Relaxed structures: Sc2SiS

One point defect at a time was put into Sc2SiS: Sc vacancy (7-fold site); Si interstitial. The perfect cell has 32 atoms. Its lattice was held, and the atoms relaxed.

Sc2SiS (Cmcm), relaxed in r2SCAN:
{"group": "Cmcm", "cell": {"a": 3.814, "b": 20.313, "c": 3.696}, "sites": [["S", "4c", 0, 0.1916, 0.75], ["Sc", "4c", 0, 0.0662, 0.75], ["Sc", "4c", 0, 0.3221, 0.75], ["Si", "4c", 0, 0.4586, 0.75]]}

Sc2SiS (Cmcm), relaxed in PBEsol:
{"group": "Cmcm", "cell": {"a": 3.776, "b": 20.081, "c": 3.661}, "sites": [["S", "4c", 0, 0.1915, 0.75], ["Sc", "4c", 0, 0.0667, 0.75], ["Sc", "4c", 0, 0.3199, 0.75], ["Si", "4c", 0, 0.4586, 0.75]]}

Sc2SiS (Cmcm), relaxed in r2SCAN+rVV10:
{"group": "Cmcm", "cell": {"a": 3.803, "b": 20.259, "c": 3.687}, "sites": [["S", "4c", 0, 0.1917, 0.75], ["Sc", "4c", 0, 0.0663, 0.75], ["Sc", "4c", 0, 0.3219, 0.75], ["Si", "4c", 0, 0.4586, 0.75]]}

A neutral Sc vacancy (7-fold site) in Sc2SiS (Cmcm), 32-atom cell, relaxed in r2SCAN:
31
Lattice="-7.6271 0 0 3.8136 0 -7.3927 1.9068 -10.1565 3.6963" pbc="T T T"
Si -1.907 -0.809 -6.469
Si 1.907 -0.807 -6.469
Sc 0.027 -6.483 -4.658
Sc 3.787 -6.491 -4.652
S 0.002 -3.882 -4.624
S 3.812 -3.878 -4.618
Sc -3.812 -1.332 -4.623
Sc -0.001 -1.345 -4.6
Sc -1.905 -8.823 -2.804
S -1.905 -6.292 -2.779
S 1.905 -6.292 -2.766
Sc -1.897 -3.657 -2.763
Sc 1.897 -3.657 -2.782
Si -5.695 -0.819 -2.772
Si -1.932 -0.819 -2.772
Sc 1.905 -8.823 -2.741
Si -0.063 -9.337 -0.889
Si 3.876 -9.337 -0.889
Sc -3.787 -6.491 -0.893
Sc -0.027 -6.483 -0.887
S -3.812 -3.878 -0.927
S -0.002 -3.882 -0.92
Sc -3.815 -1.332 -0.922
Sc 0.001 -1.345 -0.944
Sc 1.907 -8.819 0.924
S -5.72 -6.289 0.924
S -1.907 -6.322 0.924
Sc -5.72 -3.654 0.924
Sc -1.907 -3.654 0.924
Si -3.751 -9.337 2.737
Si -0.063 -9.337 2.737

A neutral Sc vacancy (7-fold site) in Sc2SiS (Cmcm), 32-atom cell, relaxed in PBEsol:
31
Lattice="-7.5512 0 0 3.7756 0 -7.3215 1.8878 -10.0403 3.6607" pbc="T T T"
Si -1.888 -0.79 -6.406
Si 1.888 -0.793 -6.406
Sc 0.029 -6.361 -4.611
Sc 3.747 -6.374 -4.606
S 0.003 -3.822 -4.581
S 3.772 -3.83 -4.578
Sc -3.774 -1.337 -4.585
Sc -0.001 -1.331 -4.554
Sc -1.887 -8.706 -2.797
S -1.885 -6.221 -2.755
Sc 1.881 -3.661 -2.755
Sc 1.887 -8.706 -2.694
S 1.885 -6.221 -2.736
Sc -1.881 -3.661 -2.736
Si -5.629 -0.815 -2.746
Si -1.923 -0.815 -2.746
Si -0.085 -9.219 -0.872
Si 3.859 -9.221 -0.872
Sc -3.747 -6.374 -0.885
Sc -0.029 -6.361 -0.88
S -3.772 -3.83 -0.914
S -0.003 -3.822 -0.91
Sc -3.777 -1.337 -0.906
Sc 0.001 -1.331 -0.937
Sc 1.888 -8.709 0.915
S -1.888 -6.297 0.915
S -5.663 -6.223 0.915
Sc -5.663 -3.657 0.915
Sc -1.888 -3.673 0.915
Si -3.691 -9.219 2.702
Si -0.084 -9.221 2.703

A neutral Sc vacancy (7-fold site) in Sc2SiS (Cmcm), 32-atom cell, relaxed in r2SCAN+rVV10:
31
Lattice="-7.6062 0 0 3.8031 0 -7.3748 1.9015 -10.1297 3.6874" pbc="T T T"
Si -1.902 -0.806 -6.453
Si 1.902 -0.805 -6.453
Sc 0.027 -6.461 -4.646
Sc 3.776 -6.471 -4.639
S 0.002 -3.871 -4.613
S 3.801 -3.87 -4.608
Sc -3.802 -1.333 -4.614
Sc -0.001 -1.342 -4.588
Sc -1.9 -8.797 -2.801
S -1.9 -6.273 -2.773
S 1.9 -6.273 -2.758
Sc -1.892 -3.652 -2.757
Sc 1.892 -3.652 -2.774
Si -5.677 -0.819 -2.765
Si -1.929 -0.819 -2.766
Sc 1.9 -8.797 -2.73
Si -0.068 -9.308 -0.884
Si 3.87 -9.31 -0.884
Sc -3.776 -6.471 -0.892
Sc -0.027 -6.461 -0.885
S -3.801 -3.87 -0.924
S -0.002 -3.871 -0.918
Sc -3.805 -1.333 -0.918
Sc 0.001 -1.342 -0.943
Sc 1.902 -8.794 0.922
S -5.705 -6.27 0.922
S -1.902 -6.313 0.922
Sc -1.902 -3.651 0.922
Sc -5.705 -3.646 0.922
Si -3.736 -9.308 2.728
Si -0.067 -9.31 2.728

A neutral Si interstitial in Sc2SiS (Cmcm), 32-atom cell, relaxed in r2SCAN:
33
Lattice="-7.6271 0 0 3.8136 0 -7.3927 1.9068 -10.1565 3.6963" pbc="T T T"
Si -1.89 -0.749 -6.503
Si 1.894 -0.967 -6.429
Sc 0.003 -1.313 -4.659
Sc -3.806 -1.158 -4.667
Sc -0.016 -6.491 -4.647
S 0.003 -3.855 -4.612
S -3.805 -3.543 -4.639
Sc 3.773 -5.775 -3.952
Sc -2.007 -8.736 -2.934
Sc 2.012 -8.735 -2.937
Si -1.891 -0.969 -2.887
Sc -1.841 -3.597 -2.76
Sc 1.854 -3.518 -2.756
Si -5.725 -0.775 -2.828
S -1.8 -6.21 -2.604
S 1.762 -6.188 -2.597
Si 3.802 -9.258 -0.975
Si 0.021 -9.25 -1.022
S -3.815 -3.895 -0.975
Sc -3.894 -1.43 -0.961
Sc 0.09 -1.435 -0.964
S 0.001 -3.892 -0.851
Sc -3.819 -6.498 -0.85
Sc -0.011 -6.461 -0.747
Sc -1.878 -8.796 0.909
Sc 1.891 -8.803 0.9
S -5.607 -6.172 0.908
S -2.026 -6.204 0.919
Sc -5.689 -3.577 0.916
Sc -1.938 -3.646 0.927
Si 0.024 -7.868 2.443
Si 0.005 -9.956 2.737
Si -3.812 -9.284 2.728

A neutral Si interstitial in Sc2SiS (Cmcm), 32-atom cell, relaxed in PBEsol:
33
Lattice="-7.5512 0 0 3.7756 0 -7.3215 1.8878 -10.0403 3.6607" pbc="T T T"
Si -1.871 -0.766 -6.468
Si 1.872 -0.934 -6.406
Sc -3.777 -1.173 -4.652
Sc -0.009 -6.397 -4.583
S 0.004 -3.817 -4.576
S -3.772 -3.539 -4.589
Sc 0.005 -1.319 -4.637
Sc 3.768 -5.687 -3.704
Sc -1.977 -8.627 -2.913
Sc 1.976 -8.62 -2.917
Si -1.876 -0.922 -2.881
Si -5.669 -0.784 -2.817
Sc -1.791 -3.548 -2.732
Sc 1.804 -3.496 -2.729
S -1.717 -6.155 -2.507
S 1.704 -6.132 -2.512
Si 0.019 -9.172 -1.024
Si 3.758 -9.173 -0.992
S -3.776 -3.868 -0.998
Sc -3.831 -1.411 -0.978
Sc 0.059 -1.406 -0.973
Sc -3.779 -6.45 -0.815
S 0.003 -3.848 -0.832
Sc -0.003 -6.391 -0.633
Sc -1.883 -8.713 0.866
Sc 1.884 -8.711 0.871
S -2.041 -6.153 0.926
S -5.516 -6.125 0.921
Sc -5.631 -3.583 0.902
Sc -1.921 -3.632 0.905
Si 0.004 -7.612 2.284
Si -0.001 -9.721 2.683
Si -3.775 -9.185 2.687
